Monoclinic AlIn3S4 from first principles

This crystal was derived from InS (P21/c) by replacing 25% of the In by Al in an ordered pattern.

Method
We optimised the atoms and lattice with plane-wave PBEsol in VASP, keeping the symmetry. We then ran the hybrid HSE06 (VASP) on the result. For comparison we relaxed it with the machine-learned potential PET-MAD-S 1.6.

Computing times, on virtual CPUs of a shared Intel Xeon server
Method | k-points | One run
PBEsol (VASP) | 9×3×9 | 3.2 min on 1 CPU
r2SCAN (VASP) | 9×3×9 | 2.3 min on 4 CPUs
r2SCAN50 (VASP) | 5×2×5 | 9.8 min on 16 CPUs
HSE06 (VASP) | 5×2×5 | 7.4 min on 16 CPUs
PET-MAD-S 1.6 | n/a | under 1 s on 1 CPU
One run is the wall time to compute the 8-atom cell from scratch, at fixed geometry with those k-points, plus any analysis of its bands, orbitals and charges, which differs between methods.

The formation energy's elemental references include the S8 molecule.

Structure
The crystal is monoclinic (Pm). Its primitive cell in JSON:
{"lattice_angstrom": [[3.8484, 0.0, -0.0691], [-0.0004, 10.447, -0.0246], [-3.7685, -0.0121, 4.5219]], "species": ["S", "S", "S", "S", "Al", "In", "In", "In"], "fractional": [[0.0091, 0.6516, 0.0091], [0.983, 0.3343, 0.983], [0.9481, 0.1453, 0.4481], [0.0217, 0.8508, 0.5217], [0.1476, 0.1273, 0.1476], [0.896, 0.8918, 0.896], [0.8757, 0.6209, 0.3757], [0.1187, 0.3779, 0.6187]]}

Properties
Band gap (eV): PBEsol gives 1.23, HSE06 gives 2.07
Formation energy (eV/atom): PBEsol gives −0.601, PET-MAD-S 1.6 gives −0.776
Volume per atom (Å³): PBEsol gives 22.39, PET-MAD-S 1.6 gives 24.42
Bulk modulus (GPa): PBEsol gives 32, PET-MAD-S 1.6 gives 23

In PBEsol the gap is indirect; the valence edge is mainly S p; the conduction edge is mainly In s and S p. r2SCAN50 typically makes a semiconductor's gap 2.2 eV too wide. The hybrid r2SCAN50 in the program VASP disagrees on the band gap, giving 4.24 eV.

Stability
At 0 K, PBEsol finds no imaginary vibration at the zone centre.